Monoclinic La2VCrO6 from first principles

The starting structure is that of La2CoMnO6 (P21/c), with Co replaced by V, and Mn replaced by Cr.

Method
VASP relaxed the atoms and the lattice in PBE+U, with PBE PAW potentials (O, V_pv, Cr_pv, La), a 520 eV cutoff, Gaussian smearing of 0.05 eV, U = 3.25 eV on V d, U = 3.7 eV on Cr d and 5×4×3 k-points along the computed cell's own vectors. r2SCAN was run once at that geometry, with no U, from the same starting spins. Its potential for Cr has the 3p shell in the core. The spins are collinear and spin–orbit coupling is left out, so no moment has an orbital part. An atom's moment is the part within a sphere round it, so the atoms' moments needn't add up to the cell's. In a test, such moments on V to Ni lay typically 0.2 to 0.4 μB from measured ordered moments. In a test, a search of spin orders like the one below ended with antiparallel spins for three in four known antiferromagnets, and with parallel ones for seven in eight ferromagnets.

Computing times, on virtual CPUs of a shared server
Method | k-points | Work | Runs | Total CPU time
PBE+U (VASP) | 5×4×3 | 1 cell of 20 atoms, relaxed | 10 | 38 h
r2SCAN (VASP) | 5×4×3 | 1 cell of 20 atoms, fixed geometry | 1 | 12 h
A total includes any relaxation, mostly from another method's geometry, and further runs for band edges, spin states, other properties or references, whose cells and meshes can differ.

The PBE+U formation energy is against the pure elements, each relaxed by the same method but with no U on V or Cr. It includes the fitted corrections of Wang et al. (2021) that the Materials Project uses: −0.687 eV for each O, −1.700 eV for each V and −1.999 eV for each Cr. In a test on known compounds, such values lay typically 0.05 eV per atom from measured enthalpies, and over 0.18 in one case of ten. It doesn't show whether the crystal is stable against other compounds.

Structure
The crystal is monoclinic, P21/c (No. 14), with a = 5.576 Å, b = 5.634 Å, c = 9.674 Å, β = 125.0°. These and the sites are of the conventional cell, and the computed one has 20 atoms.

Element | Site | Position | Spin moment in PBE+U (μB) | Spin moment in r2SCAN (μB)
O | 4e | 0.1661, 0.4817, 0.2483 | −0.01 | 0.00
O | 4e | 0.3310, 0.2883, 0.0426 | 0.00 | 0.01
O | 4e | 0.2510, 0.7867, 0.0437 | −0.01 | 0.00
V | 2b | 1/2, 0, 0 | −1.83 | −1.74
Cr | 2c | 0, 0, 1/2 | 2.87 | 2.77
La | 4e | 0.2596, 0.0418, 0.2501 | 0.00 | 0.00

Results
Net spin moment of the 20-atom cell: PBE+U gives 2.00 μB, r2SCAN gives 2.00 μB
Formation energy: PBE+U gives −3.240 eV/atom
Volume: PBE+U gives 12.44 Å³ per atom

In PBE+U the state given has antiparallel spins that don't cancel, and a gap at the computed k-points. Its spins started with sizes of 3 μB on V and 4 μB on Cr. The crystal was first relaxed from a start with parallel spins, and two other patterns of signs were then tried at that geometry. The lower lay 17 meV per atom of Cr or V below the first state, so it was relaxed in its turn and is the one given. The first had parallel spins, with a net moment of 10.00 μB for this cell. An order that wasn't tried may lie lower. The relaxation kept the symmetry of the atoms and their starting spins. Any distortions of under 0.02 Å were then averaged out.